Relaxed structures: Ti2In3

In Ti2In3, one Ti atom in 12 was replaced by V, Zr or Ta. All runs used one cell of 30 atoms, in which the atoms and the lattice relaxed.

V substituting for Ti in Ti2In3 (P4/m), 1 in 12, spin-polarized, relaxed in r2SCAN:
30
Lattice="6.7652 0.0071 0 0.0071 6.7674 0 0 0 12.9333" pbc="T T T"
In 0.002 0.023 0
Ti 4.165 1.362 0
V 1.386 2.607 0
Ti 5.422 4.196 0
Ti 2.582 5.402 0
In 6.058 2.145 2.148
In 2.128 0.733 2.151
In 3.385 3.382 2.16
In 0.726 4.625 2.153
In 4.628 6.06 2.153
In 6.763 0.006 4.311
Ti 4.179 1.357 4.304
Ti 1.36 2.585 4.332
Ti 5.421 4.185 4.302
Ti 2.587 5.407 4.306
In 2.139 0.71 6.467
In 6.046 2.139 6.467
In 3.39 3.385 6.467
In 0.721 4.629 6.467
In 4.633 6.047 6.467
In 6.763 0.006 8.622
Ti 4.179 1.357 8.629
Ti 1.36 2.585 8.601
Ti 5.421 4.185 8.631
Ti 2.587 5.407 8.628
In 2.128 0.733 10.782
In 6.058 2.145 10.785
In 3.385 3.382 10.774
In 0.726 4.625 10.78
In 4.628 6.06 10.78

V substituting for Ti in Ti2In3 (P4/m), 1 in 12, spin-polarized, relaxed in PBEsol:
30
Lattice="6.7083 0.0058 0 0.0058 6.704 0 0 0 12.754" pbc="T T T"
In 0.009 0.035 0
Ti 4.108 1.372 0
V 1.355 2.564 0
Ti 5.418 4.154 0
Ti 2.549 5.304 0
In 2.109 0.725 2.106
In 6.009 2.126 2.109
In 3.352 3.35 2.111
In 0.72 4.578 2.12
In 4.59 5.998 2.107
In 6.706 0.007 4.246
Ti 4.145 1.345 4.236
Ti 5.371 4.149 4.241
Ti 2.565 5.365 4.239
Ti 1.348 2.56 4.264
In 2.121 0.706 6.377
In 5.995 2.119 6.377
In 3.36 3.355 6.377
In 0.714 4.589 6.377
In 4.595 5.994 6.377
In 6.706 0.007 8.508
Ti 4.145 1.345 8.518
Ti 1.348 2.56 8.49
Ti 5.371 4.149 8.513
Ti 2.565 5.365 8.515
In 2.109 0.725 10.648
In 6.009 2.126 10.645
In 3.352 3.35 10.643
In 0.72 4.578 10.634
In 4.59 5.998 10.647

V substituting for Ti in Ti2In3 (P4/m), 1 in 12, spin-polarized, relaxed in HISS (doubtful):
30
Lattice="6.7995 0.0146 0 0.0146 6.764 0 0 0 13.4141" pbc="T T T"
Ti 4.127 1.363 0
V 1.372 2.619 0
Ti 5.416 4.153 0
Ti 2.652 5.395 0
In 6.797 6.772 0
In 2.108 0.711 2.226
In 6.083 2.131 2.2
In 3.41 3.377 2.228
In 0.747 4.641 2.203
In 4.678 6.07 2.23
Ti 4.175 1.376 4.442
Ti 5.448 4.159 4.445
Ti 2.645 5.406 4.449
In 0.007 0.008 4.473
Ti 1.39 2.64 4.451
In 2.13 0.723 6.707
In 6.092 2.138 6.707
In 3.414 3.386 6.707
In 0.73 4.647 6.707
In 4.693 6.058 6.707
In 0.007 0.008 8.941
Ti 4.175 1.376 8.972
Ti 1.39 2.64 8.963
Ti 5.448 4.159 8.969
Ti 2.645 5.406 8.965
In 2.108 0.711 11.188
In 6.083 2.131 11.214
In 3.41 3.377 11.186
In 0.747 4.641 11.211
In 4.678 6.07 11.184

V substituting for Ti in Ti2In3 (P4/m), 1 in 12, spin-polarized, relaxed in HSE06:
30
Lattice="6.7834 0.03 0 0.03 6.7498 0 0 0 13.1912" pbc="T T T"
In 6.781 0.05 0
Ti 4.138 1.385 0
V 1.43 2.602 0
Ti 5.435 4.191 0
Ti 2.631 5.357 0
In 2.124 0.712 2.195
In 6.084 2.159 2.161
In 3.413 3.37 2.195
In 0.762 4.632 2.172
In 4.668 6.064 2.182
In 0.001 0.006 4.394
Ti 4.185 1.376 4.358
Ti 1.39 2.628 4.368
Ti 5.427 4.174 4.353
Ti 2.623 5.399 4.411
In 2.125 0.733 6.596
In 6.07 2.149 6.596
In 3.405 3.386 6.596
In 0.715 4.622 6.596
In 4.68 6.045 6.596
In 0.001 0.006 8.797
Ti 4.185 1.376 8.833
Ti 1.39 2.628 8.824
Ti 5.427 4.174 8.838
Ti 2.623 5.399 8.78
In 2.124 0.712 10.996
In 6.084 2.159 11.03
In 3.413 3.37 10.996
In 0.762 4.632 11.019
In 4.668 6.064 11.01

Zr substituting for Ti in Ti2In3 (P4/m), 1 in 12, relaxed in r2SCAN:
30
Lattice="6.7791 -0.0111 0 -0.0111 6.7863 0 0 0 13.0064" pbc="T T T"
Ti 4.222 1.327 0
Zr 1.357 2.581 0
Ti 5.358 4.178 0
Ti 2.593 5.472 0
In 6.752 6.719 0
In 2.16 0.691 2.213
In 6.034 2.13 2.203
In 3.395 3.396 2.208
In 0.705 4.659 2.2
In 4.634 6.054 2.19
Ti 1.356 2.594 4.328
In 0 0.004 4.352
Ti 4.192 1.355 4.363
Ti 5.408 4.19 4.357
Ti 2.582 5.426 4.362
In 2.139 0.729 6.503
In 6.062 2.142 6.503
In 3.381 3.39 6.503
In 0.712 4.641 6.503
In 4.626 6.064 6.503
Ti 4.192 1.355 8.644
Ti 5.408 4.19 8.649
Ti 2.582 5.426 8.644
In 0 0.004 8.655
Ti 1.356 2.594 8.678
In 2.16 0.691 10.793
In 6.034 2.13 10.804
In 3.395 3.396 10.798
In 0.705 4.659 10.806
In 4.634 6.054 10.816

Zr substituting for Ti in Ti2In3 (P4/m), 1 in 12, relaxed in PBEsol:
30
Lattice="6.7381 -0.0103 0 -0.0103 6.7439 0 0 0 12.8343" pbc="T T T"
Ti 4.192 1.321 0
Zr 1.349 2.568 0
Ti 5.334 4.152 0
Ti 2.577 5.435 0
In 6.714 6.684 0
In 2.145 0.686 2.184
In 5.999 2.117 2.172
In 3.375 3.375 2.178
In 0.701 4.631 2.171
In 4.608 6.018 2.16
In 0 0.003 4.294
Ti 4.167 1.344 4.304
Ti 1.346 2.577 4.271
Ti 5.378 4.165 4.299
Ti 2.567 5.393 4.305
In 2.125 0.723 6.417
In 6.026 2.129 6.417
In 3.361 3.368 6.417
In 0.708 4.612 6.417
In 4.599 6.027 6.417
In 0 0.003 8.54
Ti 4.167 1.344 8.53
Ti 5.378 4.165 8.535
Ti 2.567 5.393 8.53
Ti 1.346 2.577 8.564
In 2.145 0.686 10.651
In 5.999 2.117 10.662
In 3.375 3.375 10.656
In 0.701 4.631 10.663
In 4.608 6.018 10.675

Zr substituting for Ti in Ti2In3 (P4/m), 1 in 12, relaxed in HISS:
30
Lattice="6.702 -0.011 0 -0.011 6.7144 0 0 0 13.1231" pbc="T T T"
Ti 4.169 1.32 0
Zr 1.35 2.562 0
Ti 5.27 4.111 0
Ti 2.582 5.418 0
In 6.659 6.627 0
In 2.121 0.684 2.23
In 5.977 2.095 2.223
In 3.352 3.359 2.223
In 0.695 4.616 2.22
In 4.592 5.995 2.216
In 0.002 0.003 4.391
Ti 4.127 1.365 4.398
Ti 1.363 2.588 4.369
Ti 5.327 4.126 4.394
Ti 2.571 5.353 4.396
In 2.107 0.716 6.562
In 5.999 2.109 6.562
In 3.343 3.357 6.562
In 0.702 4.605 6.562
In 4.585 6.007 6.562
In 0.002 0.003 8.732
Ti 4.127 1.365 8.725
Ti 5.327 4.126 8.73
Ti 2.571 5.353 8.727
Ti 1.363 2.588 8.754
In 2.121 0.684 10.893
In 5.977 2.095 10.9
In 3.352 3.359 10.9
In 0.695 4.616 10.904
In 4.592 5.995 10.907

Zr substituting for Ti in Ti2In3 (P4/m), 1 in 12, relaxed in HSE06:
30
Lattice="6.7479 -0.0108 0 -0.0108 6.7576 0 0 0 13.0726" pbc="T T T"
Ti 4.2 1.326 0
Zr 1.356 2.575 0
Ti 5.315 4.149 0
Ti 2.594 5.451 0
In 6.716 6.682 0
In 2.143 0.69 2.223
In 6.011 2.116 2.213
In 3.376 3.38 2.216
In 0.703 4.641 2.21
In 4.618 6.029 2.203
In 0 0.003 4.374
Ti 4.162 1.362 4.382
Ti 1.363 2.595 4.352
Ti 5.371 4.161 4.377
Ti 2.582 5.395 4.381
In 2.126 0.725 6.536
In 6.034 2.129 6.536
In 3.366 3.378 6.536
In 0.709 4.628 6.536
In 4.61 6.04 6.536
In 0 0.003 8.699
Ti 4.162 1.362 8.691
Ti 1.363 2.595 8.721
Ti 5.371 4.161 8.696
Ti 2.582 5.395 8.691
In 2.143 0.69 10.85
In 6.011 2.116 10.86
In 3.376 3.38 10.856
In 0.703 4.641 10.862
In 4.618 6.029 10.87

Ta substituting for Ti in Ti2In3 (P4/m), 1 in 12, relaxed in r2SCAN:
30
Lattice="6.7526 -0.0024 0 -0.0024 6.7599 0 0 0 12.972" pbc="T T T"
In 6.742 -0.002 0
Ti 4.142 1.383 0
Ta 1.359 2.591 0
Ti 5.446 4.168 0
Ti 2.551 5.34 0
In 2.136 0.707 2.172
In 6.032 2.133 2.172
In 3.38 3.38 2.179
In 0.714 4.63 2.188
In 4.616 6.036 2.15
In 6.749 0.003 4.334
Ti 4.177 1.352 4.324
Ti 1.359 2.583 4.334
Ti 5.395 4.181 4.33
Ti 2.576 5.412 4.327
In 2.135 0.719 6.486
In 6.035 2.137 6.486
In 3.377 3.38 6.486
In 0.716 4.626 6.486
In 4.615 6.043 6.486
In 6.749 0.003 8.638
Ti 4.177 1.352 8.648
Ti 1.359 2.583 8.638
Ti 5.395 4.181 8.642
Ti 2.576 5.412 8.645
In 2.136 0.707 10.8
In 6.032 2.133 10.8
In 3.38 3.38 10.793
In 0.714 4.63 10.784
In 4.616 6.036 10.822

Ta substituting for Ti in Ti2In3 (P4/m), 1 in 12, relaxed in PBEsol:
30
Lattice="6.7123 -0.0018 0 -0.0018 6.7202 0 0 0 12.8055" pbc="T T T"
In 6.702 0 0
Ti 4.117 1.373 0
Ta 1.346 2.58 0
Ti 5.427 4.144 0
Ti 2.533 5.31 0
In 2.124 0.701 2.145
In 5.996 2.12 2.147
In 3.361 3.36 2.15
In 4.59 6.001 2.122
In 0.709 4.606 2.164
In 6.709 0.004 4.279
Ti 4.151 1.342 4.269
Ti 1.348 2.566 4.277
Ti 5.365 4.158 4.275
Ti 2.561 5.382 4.272
In 2.122 0.715 6.403
In 5.999 2.125 6.403
In 3.356 3.36 6.403
In 0.712 4.599 6.403
In 4.589 6.008 6.403
In 6.709 0.004 8.526
Ti 4.151 1.342 8.536
Ti 1.348 2.566 8.528
Ti 5.365 4.158 8.531
Ti 2.561 5.382 8.533
In 0.709 4.606 10.641
In 2.124 0.701 10.661
In 5.996 2.12 10.658
In 3.361 3.36 10.656
In 4.59 6.001 10.683

Ta substituting for Ti in Ti2In3 (P4/m), 1 in 12, relaxed in HISS:
30
Lattice="6.6775 -0.0051 0 -0.0051 6.6837 0 0 0 13.0907" pbc="T T T"
Ti 4.089 1.375 0
Ta 1.361 2.561 0
Ti 5.333 4.102 0
Ti 2.545 5.279 0
In 6.649 6.661 0
In 2.102 0.692 2.188
In 5.971 2.097 2.186
In 3.338 3.339 2.198
In 0.698 4.585 2.196
In 4.574 5.972 2.177
In 0 0.007 4.374
Ti 4.117 1.359 4.361
Ti 1.363 2.576 4.368
Ti 5.315 4.114 4.365
Ti 2.56 5.332 4.361
In 2.103 0.708 6.545
In 5.977 2.1 6.545
In 3.341 3.343 6.545
In 0.704 4.586 6.545
In 4.573 5.98 6.545
In 0 0.007 8.717
Ti 4.117 1.359 8.73
Ti 1.363 2.576 8.723
Ti 5.315 4.114 8.725
Ti 2.56 5.332 8.73
In 2.102 0.692 10.903
In 5.971 2.097 10.905
In 3.338 3.339 10.892
In 0.698 4.585 10.894
In 4.574 5.972 10.914

Ta substituting for Ti in Ti2In3 (P4/m), 1 in 12, relaxed in HSE06:
30
Lattice="6.7203 -0.0032 0 -0.0032 6.7284 0 0 0 13.0497" pbc="T T T"
Ti 4.119 1.384 0
Ta 1.363 2.582 0
Ti 5.392 4.136 0
Ti 2.554 5.313 0
In 6.702 6.717 0
In 2.121 0.703 2.184
In 6.005 2.118 2.184
In 3.361 3.363 2.194
In 0.708 4.612 2.197
In 4.599 6.008 2.167
Ti 4.147 1.358 4.35
In 6.718 0.003 4.36
Ti 1.364 2.585 4.36
Ti 5.358 4.149 4.355
Ti 2.573 5.376 4.351
In 2.121 0.715 6.525
In 6.009 2.121 6.525
In 3.361 3.365 6.525
In 0.712 4.61 6.525
In 4.597 6.015 6.525
In 6.718 0.003 8.689
Ti 4.147 1.358 8.7
Ti 1.364 2.585 8.69
Ti 5.358 4.149 8.694
Ti 2.573 5.376 8.699
In 2.121 0.703 10.865
In 6.005 2.118 10.866
In 3.361 3.363 10.856
In 0.708 4.612 10.853
In 4.599 6.008 10.883
